Relaxed structures: BaSc2As2

Films of BaSc2As2 with (100) faces were cut to different thicknesses. Each has the bulk's composition, and bare surfaces. Indices refer to the conventional cell of the ordered crystal (I4/mmm). The in-plane lattice was held at the bulk's, and all atoms relaxed.

BaSc2As2 (I4/mmm), relaxed in PBEsol (VASP):
{"group": "I4/mmm", "cell": {"a": 4.391, "c": 13.364}, "sites": [["As", "4e", 0, 0, 0.3678], ["Ba", "2a", 0, 0, 0], ["Sc", "4d", 0, 0.5, 0.25]]}

The (100) surface of BaSc2As2 (I4/mmm), 4.4 Å film, relaxed in PBEsol (VASP):
10
Lattice="13.3639 0 0 0 4.3909 0 0 0 15.1955" pbc="T T F"
As 2.58 2.195 6.101
As 10.784 2.195 6.101
Ba 0 0 6.456
Sc 4.019 0 6.474
Sc 9.345 0 6.474
Sc 2.663 2.195 8.721
Ba 6.682 2.195 8.739
Sc 10.701 2.195 8.721
As 4.102 0 9.094
As 9.262 0 9.094

The (100) surface of BaSc2As2 (I4/mmm), 4.4 Å film, relaxed in r2SCAN (VASP):
10
Lattice="13.7772 0 0 0 4.4391 0 0 0 15.1955" pbc="T T F"
As 2.693 2.22 6.116
As 11.084 2.22 6.116
Ba 0 0 6.511
Sc 4.145 0 6.451
Sc 9.632 0 6.451
Sc 2.743 2.22 8.744
Ba 6.889 2.22 8.684
Sc 11.034 2.22 8.744
As 4.195 0 9.079
As 9.582 0 9.079

The (100) surface of BaSc2As2 (I4/mmm), 6.6 Å film, relaxed in PBEsol (VASP):
15
Lattice="13.3639 0 0 0 4.3909 0 0 0 17.3909" pbc="T T F"
Sc 3.22 0 6.399
Sc 10.144 0 6.399
As 1.861 2.195 6.514
As 11.503 2.195 6.514
Ba 6.682 2.195 6.765
Ba 0 0 8.695
As 4.861 0 8.695
As 8.503 0 8.695
Sc 3.331 2.195 8.695
Sc 10.032 2.195 8.695
Ba 6.682 2.195 10.626
As 1.861 2.195 10.877
As 11.503 2.195 10.877
Sc 3.22 0 10.992
Sc 10.144 0 10.992

The (100) surface of BaSc2As2 (I4/mmm), 6.6 Å film, relaxed in r2SCAN (VASP):
15
Lattice="13.7772 0 0 0 4.4391 0 0 0 17.3909" pbc="T T F"
Sc 3.358 0 6.337
Sc 10.419 0 6.337
As 2.006 2.22 6.518
As 11.772 2.22 6.518
Ba 6.889 2.22 6.735
Ba 0 0 8.695
As 4.968 0 8.695
As 8.809 0 8.695
Sc 3.477 2.22 8.695
Sc 10.3 2.22 8.695
Ba 6.889 2.22 10.656
As 2.006 2.22 10.873
As 11.772 2.22 10.873
Sc 3.358 0 11.054
Sc 10.419 0 11.054

The (100) surface of BaSc2As2 (I4/mmm), 8.8 Å film, relaxed in PBEsol (VASP):
20
Lattice="13.3639 0 0 0 4.3909 0 0 0 19.5864" pbc="T T F"
Sc 3.294 0 6.382
Sc 10.07 0 6.382
As 1.911 2.195 6.471
As 11.453 2.195 6.471
Ba 6.682 2.195 6.911
Ba 0 0 8.318
As 4.863 0 8.631
As 8.501 0 8.631
Sc 3.322 2.195 8.704
Sc 10.042 2.195 8.704
Sc 3.36 0 10.882
Sc 10.004 0 10.882
As 1.819 2.195 10.955
As 11.545 2.195 10.955
Ba 6.682 2.195 11.269
Ba 0 0 12.676
As 4.771 0 13.115
As 8.593 0 13.115
Sc 3.388 2.195 13.205
Sc 9.976 2.195 13.205
